Relaxed structures: ReW2O9

In ReW2O9, a fraction x of the W atoms was replaced by Mo. Every composition used one cell of 12 atoms with 2 of these sites, and the atoms and the lattice relaxed.

ReW2O9 (P-3m1), relaxed in r2SCAN (VASP):
{"group": "P-3m1", "cell": {"a": 5.364, "c": 6.571}, "sites": [["O", "3f", 0, 0.5, 0.5], ["O", "6i", 0.1653, 0.3306, 0.8356], ["Re", "1a", 0, 0, 0], ["W", "2d", "1/3", "2/3", 0.6661]]}

ReMoWO9 (P3m1), relaxed in r2SCAN (VASP):
{"group": "P3m1", "cell": {"a": 5.36, "c": 6.558}, "sites": [["Mo", "1a", 0, 0, 0.0039], ["O", "3d", 0.0026, 0.5013, 0.5015], ["O", "3d", 0.1684, 0.3367, 0.8304], ["O", "3d", 0.3328, 0.1664, 0.1653], ["Re", "1b", "1/3", "2/3", 0.6702], ["W", "1c", "2/3", "1/3", 0.3344]]}

ReMoWO9 (P3m1), relaxed in LDA (VASP):
{"group": "P3m1", "cell": {"a": 5.333, "c": 6.525}, "sites": [["Mo", "1a", 0, 0, 0.9985], ["O", "3d", 0.1663, 0.3325, 0.8343], ["O", "3d", 0.3354, 0.1677, 0.1684], ["O", "3d", 0.5012, 0.0024, 0.498], ["Re", "1c", "2/3", "1/3", 0.3314], ["W", "1b", "1/3", "2/3", 0.6681]]}

ReMo2O9 (P-3m1), unstable to distortion according to a learned potential, relaxed in LDA (VASP):
{"group": "P-3m1", "cell": {"a": 5.321, "c": 6.513}, "sites": [["Mo", "2d", "1/3", "2/3", 0.6643], ["O", "3f", 0, 0.5, 0.5], ["O", "6i", 0.1657, 0.3314, 0.8348], ["Re", "1a", 0, 0, 0]]}
